Relaxed structures: InB2AlP4

In InB2AlP4, one Al atom in 4 (site 1 of 2) was replaced by Si or Sn. All runs used one cell of 32 atoms, in which the atoms and the lattice relaxed.

InB2AlP4 (Amm2), relaxed in r2SCAN+rVV10:
{"group": "Amm2", "cell": {"a": 3.53, "b": 7.067, "c": 21.491}, "sites": [["Al", "2a", 0, 0, 0.1231], ["Al", "2a", 0, 0, 0.3762], ["B", "4e", 0.5, 0.2436, 0.2501], ["B", "4e", 0.5, 0.2483, 0], ["In", "2a", 0, 0, 0.6268], ["In", "2a", 0, 0, 0.8732], ["P", "2b", 0.5, 0, 0.1947], ["P", "2b", 0.5, 0, 0.4478], ["P", "2b", 0.5, 0, 0.7058], ["P", "2b", 0.5, 0, 0.9522], ["P", "4d", 0, 0.2336, 0.3], ["P", "4d", 0, 0.2429, 0.0499]]}

Si substituting for Al (site 1 of 2) in InB2AlP4 (Amm2), 1 in 4, relaxed in r2SCAN:
32
Lattice="7.062 0 0 0 -7.1571 0 3.531 -3.5786 -10.5893" pbc="T T T"
B 7.067 -8.994 -10.577
B 10.588 -8.994 -10.577
B 7.067 -5.32 -10.577
B 10.588 -5.32 -10.577
P 5.297 -9.027 -9.477
P 8.828 -9 -9.531
P 5.297 -5.287 -9.477
P 8.828 -5.315 -9.531
Si 5.297 -3.579 -7.99
Al 8.828 -3.579 -8.019
In 5.297 -7.157 -7.879
In 8.828 -7.157 -7.91
P 3.557 -3.579 -6.507
P 7.036 -3.579 -6.507
P 3.527 -7.157 -6.213
P 7.066 -7.157 -6.213
B 3.554 -5.324 -5.311
B 7.039 -5.324 -5.311
B 3.554 -1.833 -5.311
B 7.039 -1.833 -5.311
P 1.766 -5.22 -4.27
P 1.766 -1.937 -4.27
P 5.297 -5.232 -4.229
P 5.297 -1.925 -4.229
In 1.766 -7.157 -2.746
In 5.297 -7.157 -2.704
Al 1.766 -3.579 -2.618
Al 5.297 -3.579 -2.583
P 3.509 -3.579 -1.061
P 7.084 -3.579 -1.061
P 3.517 -7.157 -1.015
P 7.076 -7.157 -1.015

Si substituting for Al (site 1 of 2) in InB2AlP4 (Amm2), 1 in 4, relaxed in PBEsol:
32
Lattice="7.0182 0 0 0 -7.102 0 3.5091 -3.551 -10.5635" pbc="T T T"
B 3.508 -8.917 -10.549
B 7.019 -8.917 -10.549
B 3.508 -5.287 -10.549
B 7.019 -5.287 -10.549
P 5.264 -8.953 -9.466
P 8.773 -8.927 -9.521
P 5.264 -5.251 -9.466
P 8.773 -5.277 -9.521
Si 5.264 -3.551 -7.97
Al 8.773 -3.551 -8.001
In 5.264 -7.102 -7.856
In 8.773 -7.102 -7.89
P 3.533 -3.551 -6.478
P 6.994 -3.551 -6.478
P 3.503 -7.102 -6.187
P 7.024 -7.102 -6.187
B 3.533 -5.277 -5.301
B 6.995 -5.277 -5.301
B 3.533 -1.825 -5.301
B 6.995 -1.825 -5.301
P 1.755 -5.176 -4.275
P 1.755 -1.926 -4.275
P 5.264 -5.188 -4.231
P 5.264 -1.914 -4.231
In 1.755 -7.102 -2.745
In 5.264 -7.102 -2.699
Al 1.755 -3.551 -2.609
Al 5.264 -3.551 -2.57
P 3.493 -7.102 -1.004
P 7.034 -7.102 -1.004
P 3.485 -3.551 -1.04
P 7.043 -3.551 -1.04

Si substituting for Al (site 1 of 2) in InB2AlP4 (Amm2), 1 in 4, relaxed in r2SCAN+rVV10:
32
Lattice="7.0454 0 0 0 -7.1391 0 3.5227 -3.5696 -10.5734" pbc="T T T"
B 3.518 -8.969 -10.562
B 7.05 -8.969 -10.562
B 3.518 -5.309 -10.562
B 7.05 -5.309 -10.562
P 5.284 -9.003 -9.463
P 8.807 -8.976 -9.517
P 5.284 -5.275 -9.463
P 8.807 -5.302 -9.517
Si 5.284 -3.57 -7.977
Al 8.807 -3.57 -8.008
In 5.284 -7.139 -7.867
In 8.807 -7.139 -7.897
P 3.547 -3.57 -6.498
P 7.021 -3.57 -6.498
P 3.519 -7.139 -6.202
P 7.049 -7.139 -6.202
B 3.546 -5.308 -5.304
B 7.022 -5.308 -5.304
B 3.546 -1.831 -5.304
B 7.022 -1.831 -5.304
P 1.761 -5.205 -4.264
P 1.761 -1.934 -4.264
P 5.284 -5.218 -4.223
P 5.284 -1.921 -4.223
In 1.761 -7.139 -2.743
In 5.284 -7.139 -2.701
Al 1.761 -3.57 -2.613
Al 5.284 -3.57 -2.576
P 3.5 -3.57 -1.057
P 7.068 -3.57 -1.057
P 3.509 -7.139 -1.014
P 7.059 -7.139 -1.014

Sn substituting for Al (site 1 of 2) in InB2AlP4 (Amm2), 1 in 4, relaxed in r2SCAN:
32
Lattice="7.1613 0 0 0 -7.1471 0 3.5807 -3.5736 -10.6969" pbc="T T T"
P 5.371 -8.884 -9.709
P 5.371 -5.41 -9.709
P 8.952 -8.979 -9.638
P 8.952 -5.316 -9.638
Sn 5.371 -3.574 -8.059
Al 8.952 -3.574 -8.094
In 8.952 -7.147 -7.983
In 5.371 -7.147 -7.943
P 3.474 -3.574 -6.454
P 7.268 -3.574 -6.454
P 3.568 -7.147 -6.28
P 7.174 -7.147 -6.28
B 3.574 -5.327 -5.32
B 7.168 -5.327 -5.32
B 3.574 -1.82 -5.32
B 7.168 -1.82 -5.32
P 1.79 -5.245 -4.266
P 5.371 -5.244 -4.288
P 1.79 -1.902 -4.266
P 5.371 -1.903 -4.288
In 1.79 -7.147 -2.699
In 5.371 -7.147 -2.725
Al 5.371 -3.574 -2.668
Al 1.79 -3.574 -2.641
P 3.593 -3.574 -1.132
P 7.15 -3.574 -1.132
P 3.591 -7.147 -1.024
P 7.151 -7.147 -1.024
B 3.603 -5.372 -0.021
B 7.139 -5.372 -0.021
B 3.603 -1.775 -0.021
B 7.139 -1.775 -0.021

Sn substituting for Al (site 1 of 2) in InB2AlP4 (Amm2), 1 in 4, relaxed in PBEsol:
32
Lattice="7.1111 0 0 0 -7.0938 0 3.5555 -3.5469 -10.6772" pbc="T T T"
P 5.333 -8.81 -9.705
P 5.333 -5.377 -9.705
P 8.889 -8.91 -9.633
P 8.889 -5.278 -9.633
Al 8.889 -3.547 -8.081
In 8.889 -7.094 -7.968
Sn 5.333 -3.547 -8.045
In 5.333 -7.094 -7.928
P 3.444 -3.547 -6.427
P 7.223 -3.547 -6.427
P 3.542 -7.094 -6.259
P 7.125 -7.094 -6.259
B 3.55 -5.287 -5.312
B 7.117 -5.287 -5.312
B 3.55 -1.807 -5.312
B 7.117 -1.807 -5.312
P 1.778 -5.205 -4.27
P 5.333 -5.206 -4.292
P 1.778 -1.888 -4.27
P 5.333 -1.888 -4.292
In 1.778 -7.094 -2.694
In 5.333 -7.094 -2.719
Al 5.333 -3.547 -2.661
Al 1.778 -3.547 -2.633
P 3.567 -3.547 -1.115
P 7.1 -3.547 -1.115
P 3.566 -7.094 -1.013
P 7.1 -7.094 -1.013
B 3.576 -5.326 -0.021
B 7.09 -5.326 -0.021
B 3.576 -1.767 -0.021
B 7.09 -1.767 -0.021

Sn substituting for Al (site 1 of 2) in InB2AlP4 (Amm2), 1 in 4, relaxed in r2SCAN+rVV10:
32
Lattice="7.1417 0 0 0 -7.129 0 3.5709 -3.5645 -10.6832" pbc="T T T"
P 5.356 -8.861 -9.698
P 5.356 -5.397 -9.698
P 8.927 -8.955 -9.626
P 8.927 -5.303 -9.626
Al 8.927 -3.565 -8.084
In 8.927 -7.129 -7.972
Sn 5.356 -3.565 -8.048
In 5.356 -7.129 -7.933
P 3.464 -3.565 -6.445
P 7.249 -3.565 -6.445
P 3.558 -7.129 -6.27
P 7.155 -7.129 -6.27
B 3.564 -5.313 -5.313
B 7.149 -5.313 -5.313
B 3.564 -1.816 -5.313
B 7.149 -1.816 -5.313
P 1.785 -5.232 -4.26
P 5.356 -5.23 -4.283
P 1.785 -1.897 -4.26
P 5.356 -1.899 -4.283
In 1.785 -7.129 -2.696
In 5.356 -7.129 -2.722
Al 5.356 -3.565 -2.664
Al 1.785 -3.565 -2.637
P 3.583 -3.565 -1.13
P 7.13 -3.565 -1.13
P 3.581 -7.129 -1.023
P 7.132 -7.129 -1.023
B 3.593 -5.357 -0.021
B 7.119 -5.357 -0.021
B 3.593 -1.772 -0.021
B 7.119 -1.772 -0.021
